Computed properties of Ni5Cu4Sn2Sb (P3m1)

The starting structure is that of Ni3Sn (Fm-3m), with 4/9 of the Ni replaced by Cu and 1/3 of the Sn replaced by Sb in one ordered arrangement.

How was it computed?
The geometry is from r2SCAN (VASP, 500 eV cutoff) under symmetry constraints. Values from PBEsol (VASP) follow a separate relaxation.

Computing times, on virtual CPUs of a shared Intel Xeon server
Method | k-points | One run
r2SCAN (VASP) | 9×9×3 | not given
r2SCAN (GPAW) | 9×9×3 | 4.5 min on 8 CPUs
PBEsol (VASP) | 9×9×3 | not given
revTPSS (VASP) | 9×9×3 | not given
One run is the wall time to compute the 12-atom cell from scratch, at fixed geometry with those k-points, plus any analysis of its bands, orbitals and charges, which differs between methods.

A machine-learned potential finds that this structure, once disturbed, distorts and gains at least 80 meV per atom. The properties listed below are for a state with no moment on Ni. The density of states is a broadened average over interpolated bands, and can be 20% or more from the value at the Fermi level itself.

What does the calculation predict?
Formation energy (eV/atom): r2SCAN gives 0.042, PBEsol gives −0.024
Volume per atom (Å³): r2SCAN gives 13.31, PBEsol gives 13.15
Density of states within 0.4 eV of E_F (states/eV per atom): r2SCAN gives 0.54, PBEsol gives 0.55

It has no band gap in r2SCAN, and the states at the Fermi level are mainly Ni d.

What is known of its stability?
At 0 K, the machine-learned potential MACE-MPA-0 finds it unstable against strain. In r2SCAN it is unstable against its elements.

Where are the atoms?
data_Ni5Cu4Sn2Sb
_symmetry_space_group_name_H-M 'P3m1'
_symmetry_Int_Tables_number 156
_cell_length_a 4.222
_cell_length_b 4.222
_cell_length_c 10.346
_cell_angle_alpha 90
_cell_angle_beta 90
_cell_angle_gamma 120
loop_
_atom_site_label
_atom_site_fract_x
_atom_site_fract_y
_atom_site_fract_z
Ni1 0.3333 0.6667 0.1529
Ni2 0 0 0.4971
Ni3 0.6667 0.3333 0.5955
Ni4 0.6667 0.3333 0.8423
Ni5 0 0 0.7449
Cu1 0.6667 0.3333 0.0953
Cu2 0 0 0.2435
Cu3 0.3333 0.6667 0.4126
Cu4 0.3333 0.6667 0.9104
Sn1 0 0 0.9926
Sn2 0.3333 0.6667 0.6646
Sb1 0.6667 0.3333 0.3484